Relaxed structures: Y3Zn2Al7

In Y3Zn2Al7, one Y atom in 9 (16-fold site) was replaced by Ti, Zr or Lu. All runs used one cell of 36 atoms, in which the atoms and the lattice relaxed.

Y3Zn2Al7 (C2/m), relaxed in r2SCAN:
{"group": "C2/m", "cell": {"a": 9.565, "b": 5.521, "c": 9.149, "beta": 110.41}, "sites": [["Al", "2d", 0, 0.5, 0.5], ["Al", "4i", 0.0844, 0.5, 0.2439], ["Al", "8j", 0.1702, 0.2454, 0.7559], ["Y", "2a", 0, 0, 0], ["Y", "4i", 0.1413, 0, 0.424], ["Zn", "4i", 0.1651, 0.5, 0.9946]]}

Y3Zn2Al7 (C2/m), relaxed in PBEsol:
{"group": "C2/m", "cell": {"a": 9.515, "b": 5.492, "c": 9.103, "beta": 110.4}, "sites": [["Al", "2d", 0, 0.5, 0.5], ["Al", "4i", 0.0847, 0.5, 0.2445], ["Al", "8j", 0.1701, 0.2452, 0.7554], ["Y", "2a", 0, 0, 0], ["Y", "4i", 0.1413, 0, 0.4239], ["Zn", "4i", 0.165, 0.5, 0.9945]]}

Y3Zn2Al7 (C2/m), relaxed in HSE06:
{"group": "C2/m", "cell": {"a": 9.588, "b": 5.534, "c": 9.197, "beta": 110.35}, "sites": [["Al", "2d", 0, 0.5, 0.5], ["Al", "4i", 0.0855, 0.5, 0.2463], ["Al", "8j", 0.1696, 0.2449, 0.7536], ["Y", "2a", 0, 0, 0], ["Y", "4i", 0.1412, 0, 0.4237], ["Zn", "4i", 0.1648, 0.5, 0.9938]]}

Ti substituting for Y (16-fold site) in Y3Zn2Al7 (C2/m), 1 in 9, relaxed in r2SCAN:
36
Lattice="0 3.1648 -8.5376 -8.2234 -4.7491 -0.0007 0 9.4981 0.0014" pbc="T T T"
Zn -2.735 1.579 -8.483
Y 0 3.171 -8.464
Zn -5.489 6.328 -8.482
Zn 0 6.332 -8.497
Al -6.855 0.736 -6.427
Al -4.139 0.774 -6.445
Al -2.687 3.19 -6.419
Al -4.084 5.523 -6.444
Al -1.369 5.485 -6.427
Al -6.902 5.572 -6.414
Al -5.536 7.939 -6.419
Al 0 7.95 -6.449
Al -1.322 10.322 -6.414
Y -5.485 3.163 -4.922
Ti 0 3.171 -4.939
Y -2.738 7.912 -4.921
Al -2.718 1.596 -4.27
Al -5.506 6.345 -4.27
Al 0 6.303 -4.273
Y -5.529 -0.027 -3.651
Y -2.695 4.722 -3.651
Y 0 9.551 -3.63
Al -6.886 -2.349 -2.117
Al -2.746 -0.03 -2.096
Al -6.825 2.383 -2.097
Al -4.131 2.385 -2.089
Al -1.338 2.4 -2.116
Al -5.477 4.719 -2.096
Al 0 4.715 -2.109
Al -4.092 7.134 -2.088
Al -1.398 7.132 -2.097
Y -5.485 -0.005 -0.029
Zn -2.73 1.573 -0.041
Y -2.738 4.744 -0.029
Zn -5.493 6.323 -0.04
Zn 0 6.351 -0.037

Ti substituting for Y (16-fold site) in Y3Zn2Al7 (C2/m), 1 in 9, relaxed in PBEsol:
36
Lattice="0 3.1496 -8.4972 -8.1837 -4.7256 -0.0005 0 9.4512 0.0009" pbc="T T T"
Zn 0 6.301 -8.456
Zn -2.721 1.573 -8.443
Y 0 3.156 -8.43
Zn -5.463 6.298 -8.442
Al -6.82 0.733 -6.393
Al -4.121 0.77 -6.411
Al -2.676 3.176 -6.386
Al -6.868 5.543 -6.381
Al -4.063 5.495 -6.41
Al -1.364 5.459 -6.393
Al -5.508 7.902 -6.385
Al 0 7.912 -6.414
Al -1.315 10.269 -6.381
Y -5.459 3.148 -4.899
Ti 0 3.156 -4.919
Y -2.725 7.874 -4.899
Al 0 6.275 -4.253
Al -2.707 1.587 -4.249
Al -5.476 6.312 -4.249
Y -5.502 -0.026 -3.632
Y -2.682 4.699 -3.632
Y 0 9.503 -3.613
Al -6.853 -2.338 -2.109
Al -2.734 -0.031 -2.09
Al -6.792 2.373 -2.091
Al -4.113 2.373 -2.082
Al -1.331 2.388 -2.109
Al -5.45 4.695 -2.09
Al 0 4.691 -2.101
Al -4.071 7.099 -2.082
Al -1.391 7.099 -2.091
Y -5.458 -0.005 -0.029
Zn -2.717 1.565 -0.041
Y -2.725 4.721 -0.029
Zn -5.467 6.29 -0.04
Zn 0 6.32 -0.038

Ti substituting for Y (16-fold site) in Y3Zn2Al7 (C2/m), 1 in 9, relaxed in HSE06:
36
Lattice="0 3.1701 -8.5843 -8.2417 -4.7594 -0.0016 0 9.5188 0.0032" pbc="T T T"
Zn -2.742 1.578 -8.523
Y 0 3.18 -8.494
Zn -5.5 6.338 -8.521
Zn 0 6.35 -8.54
Al -4.152 0.773 -6.459
Al -4.089 5.533 -6.457
Al 0 7.972 -6.463
Al -6.869 0.733 -6.443
Al -2.688 3.199 -6.431
Al -1.372 5.492 -6.442
Al -6.921 5.587 -6.425
Al -5.554 7.958 -6.43
Al -1.32 10.347 -6.423
Y -5.498 3.169 -4.95
Ti 0 3.179 -4.962
Y -2.743 7.928 -4.949
Al -2.727 1.596 -4.293
Al 0 6.319 -4.298
Al -5.514 6.356 -4.291
Y -5.546 -0.03 -3.674
Y -2.696 4.729 -3.672
Y 0 9.577 -3.645
Al -6.903 -2.352 -2.15
Al -2.755 -0.036 -2.129
Al -6.836 2.387 -2.131
Al -4.144 2.39 -2.122
Al -1.339 2.407 -2.149
Al -5.487 4.724 -2.127
Al 0 4.722 -2.145
Al -4.098 7.15 -2.121
Al -1.405 7.147 -2.129
Y -5.499 -0.008 -0.035
Zn -2.741 1.574 -0.048
Y -2.742 4.752 -0.033
Zn -5.5 6.333 -0.046
Zn 0 6.369 -0.043

Zr substituting for Y (16-fold site) in Y3Zn2Al7 (C2/m), 1 in 9, relaxed in r2SCAN:
36
Lattice="0 3.174 -8.5473 -8.2452 -4.7613 -0.0001 0 9.5225 0.0001" pbc="T T T"
Zn -2.751 1.58 -8.495
Y 0 3.173 -8.497
Zn -5.494 6.342 -8.495
Zn 0 6.358 -8.513
Al 0 7.964 -6.453
Al -6.862 0.753 -6.444
Al -4.146 0.78 -6.449
Al -2.714 3.202 -6.438
Al -4.099 5.541 -6.449
Al -1.383 5.514 -6.444
Al -6.912 5.568 -6.434
Al -5.532 7.964 -6.438
Al -1.333 10.329 -6.434
Y -5.498 3.173 -4.925
Zr 0 3.176 -4.925
Y -2.747 7.934 -4.925
Al -2.722 1.601 -4.276
Al 0 6.322 -4.279
Al -5.523 6.362 -4.276
Y -5.516 -0.01 -3.643
Y -2.729 4.751 -3.642
Y 0 9.543 -3.628
Al -6.904 -2.357 -2.118
Al -2.747 -0.028 -2.092
Al -6.842 2.386 -2.094
Al -4.141 2.397 -2.091
Al -1.341 2.404 -2.118
Al -5.498 4.733 -2.092
Al 0 4.725 -2.118
Al -1.403 7.147 -2.094
Al -4.104 7.158 -2.091
Y -5.492 0 -0.017
Zn -2.739 1.589 -0.044
Y -2.753 4.762 -0.017
Zn 0 6.345 -0.043
Zn -5.506 6.351 -0.044

Zr substituting for Y (16-fold site) in Y3Zn2Al7 (C2/m), 1 in 9, relaxed in PBEsol:
36
Lattice="0 3.1579 -8.5061 -8.2037 -4.7368 0 0 9.4735 -0.0001" pbc="T T T"
Zn -2.737 1.573 -8.455
Y 0 3.157 -8.458
Zn -5.467 6.31 -8.455
Zn 0 6.326 -8.471
Al -6.826 0.749 -6.409
Al -4.127 0.775 -6.414
Al -2.701 3.187 -6.403
Al -6.878 5.538 -6.4
Al -4.077 5.512 -6.414
Al -1.377 5.486 -6.409
Al -5.503 7.924 -6.404
Al 0 7.925 -6.417
Al -1.326 10.275 -6.4
Y -5.47 3.157 -4.901
Zr 0 3.16 -4.903
Y -2.733 7.894 -4.901
Al -2.71 1.591 -4.255
Al -5.493 6.328 -4.255
Al 0 6.291 -4.258
Y -5.489 -0.011 -3.624
Y -2.715 4.726 -3.624
Y 0 9.495 -3.611
Al -6.87 -2.345 -2.11
Al -2.734 -0.029 -2.087
Al -6.808 2.376 -2.088
Al -4.122 2.385 -2.085
Al -1.334 2.392 -2.11
Al -5.47 4.707 -2.087
Al 0 4.7 -2.11
Al -4.082 7.122 -2.085
Al -1.396 7.113 -2.088
Y -5.465 0 -0.017
Zn -2.726 1.58 -0.044
Y -2.739 4.737 -0.017
Zn -5.478 6.317 -0.044
Zn 0 6.313 -0.044

Zr substituting for Y (16-fold site) in Y3Zn2Al7 (C2/m), 1 in 9, relaxed in HSE06:
36
Lattice="0 3.1803 -8.5947 -8.2636 -4.7718 -0.0005 0 9.5435 0.001" pbc="T T T"
Zn 0 6.376 -8.555
Zn -2.757 1.581 -8.536
Y 0 3.18 -8.534
Zn -5.507 6.353 -8.535
Al -6.876 0.751 -6.46
Al -4.159 0.779 -6.463
Al -2.717 3.211 -6.452
Al -1.388 5.523 -6.46
Al -4.105 5.551 -6.463
Al -5.546 7.983 -6.451
Al 0 7.986 -6.467
Al -6.931 5.581 -6.447
Al -1.332 10.353 -6.446
Y -5.511 3.179 -4.954
Y -2.753 7.951 -4.953
Zr 0 3.184 -4.949
Al -2.729 1.603 -4.299
Al 0 6.336 -4.304
Al -5.534 6.375 -4.299
Y -5.531 -0.012 -3.663
Y -2.733 4.76 -3.662
Y 0 9.567 -3.644
Al -6.922 -2.36 -2.152
Al -1.342 2.412 -2.151
Al 0 4.732 -2.152
Al -2.754 -0.032 -2.125
Al -6.854 2.391 -2.127
Al -4.153 2.403 -2.124
Al -5.51 4.739 -2.125
Al -4.111 7.175 -2.124
Al -1.41 7.163 -2.127
Zn -2.747 1.591 -0.052
Zn -5.517 6.363 -0.051
Zn 0 6.361 -0.05
Y -5.504 -0.001 -0.021
Y -2.76 4.771 -0.02

Lu substituting for Y (16-fold site) in Y3Zn2Al7 (C2/m), 1 in 9, relaxed in r2SCAN:
36
Lattice="0 3.1842 -8.5634 -8.2656 -4.774 0.0009 0 9.5479 -0.0017" pbc="T T T"
Zn -2.75 1.594 -8.513
Y 0 3.185 -8.546
Zn -5.516 6.368 -8.514
Zn 0 6.358 -8.518
Al -6.872 0.768 -6.464
Al -4.16 0.781 -6.474
Al -2.738 3.212 -6.465
Al -1.394 5.542 -6.465
Al -6.921 5.57 -6.464
Al -4.106 5.555 -6.475
Al -5.528 7.986 -6.466
Al 0 7.988 -6.478
Al -1.345 10.344 -6.465
Y -5.511 3.183 -4.937
Lu 0 3.183 -4.929
Y -2.754 7.957 -4.938
Al -2.75 1.596 -4.283
Al -5.515 6.37 -4.284
Al 0 6.357 -4.284
Y -5.521 -0.005 -3.637
Y -2.744 4.769 -3.638
Y 0 9.561 -3.635
Al -6.916 -2.368 -2.101
Al -2.757 -0.029 -2.092
Al -6.862 2.403 -2.094
Al -4.157 2.4 -2.089
Al -1.35 2.406 -2.102
Al -5.508 4.745 -2.093
Al 0 4.745 -2.095
Al -4.109 7.174 -2.09
Al -1.403 7.177 -2.095
Y -5.512 0 -0.008
Zn -2.746 1.59 -0.046
Y -2.754 4.774 -0.009
Zn -5.52 6.364 -0.047
Zn 0 6.376 -0.046

Lu substituting for Y (16-fold site) in Y3Zn2Al7 (C2/m), 1 in 9, relaxed in PBEsol:
36
Lattice="0 3.1681 -8.5228 -8.2246 -4.7502 0.0007 0 9.5003 -0.0015" pbc="T T T"
Zn -2.735 1.586 -8.473
Y 0 3.169 -8.507
Zn -5.489 6.336 -8.474
Zn 0 6.325 -8.477
Al -6.836 0.765 -6.43
Al -4.14 0.776 -6.44
Al -2.726 3.197 -6.431
Al -6.886 5.54 -6.429
Al -4.085 5.527 -6.441
Al -1.388 5.515 -6.431
Al -5.498 7.947 -6.431
Al 0 7.949 -6.443
Al -1.338 10.29 -6.43
Y -5.484 3.167 -4.914
Lu 0 3.167 -4.907
Y -2.741 7.917 -4.915
Al -2.739 1.587 -4.263
Al -5.486 6.337 -4.263
Al 0 6.328 -4.263
Y -5.495 -0.006 -3.618
Y -2.73 4.744 -3.619
Y 0 9.514 -3.616
Al -6.882 -2.357 -2.094
Al -2.744 -0.03 -2.087
Al -6.828 2.392 -2.088
Al -4.138 2.388 -2.083
Al -1.343 2.394 -2.094
Al -5.48 4.72 -2.088
Al 0 4.721 -2.087
Al -4.087 7.138 -2.084
Al -1.397 7.142 -2.089
Y -5.485 -0.001 -0.008
Zn -2.733 1.581 -0.046
Y -2.74 4.75 -0.009
Zn -5.492 6.331 -0.046
Zn 0 6.346 -0.045

Lu substituting for Y (16-fold site) in Y3Zn2Al7 (C2/m), 1 in 9, relaxed in HSE06:
36
Lattice="0 3.1935 -8.6149 -8.2898 -4.7881 0.0008 0 9.5762 -0.0016" pbc="T T T"
Zn -2.758 1.598 -8.558
Y 0 3.195 -8.6
Zn -5.532 6.386 -8.559
Zn 0 6.377 -8.561
Al -6.887 0.772 -6.485
Al -4.175 0.781 -6.494
Al -2.75 3.224 -6.486
Al -6.942 5.582 -6.484
Al -4.115 5.569 -6.494
Al -1.402 5.56 -6.485
Al -5.539 8.012 -6.486
Al 0 8.016 -6.497
Al -1.348 10.37 -6.485
Y -5.528 3.193 -4.968
Lu 0 3.193 -4.962
Y -2.762 7.981 -4.969
Al -2.763 1.599 -4.308
Al -5.527 6.387 -4.309
Al 0 6.381 -4.309
Y -5.537 -0.005 -3.656
Y -2.753 4.783 -3.656
Y 0 9.589 -3.653
Al -6.938 -2.374 -2.13
Al -2.766 -0.033 -2.125
Al -6.88 2.412 -2.127
Al -4.173 2.409 -2.122
Al -1.352 2.414 -2.131
Al -5.524 4.755 -2.126
Al 0 4.757 -2.125
Al -4.117 7.197 -2.123
Al -1.41 7.2 -2.128
Zn -2.756 1.593 -0.053
Zn -5.534 6.381 -0.054
Zn 0 6.397 -0.053
Y -5.529 -0.001 -0.009
Y -2.761 4.787 -0.009
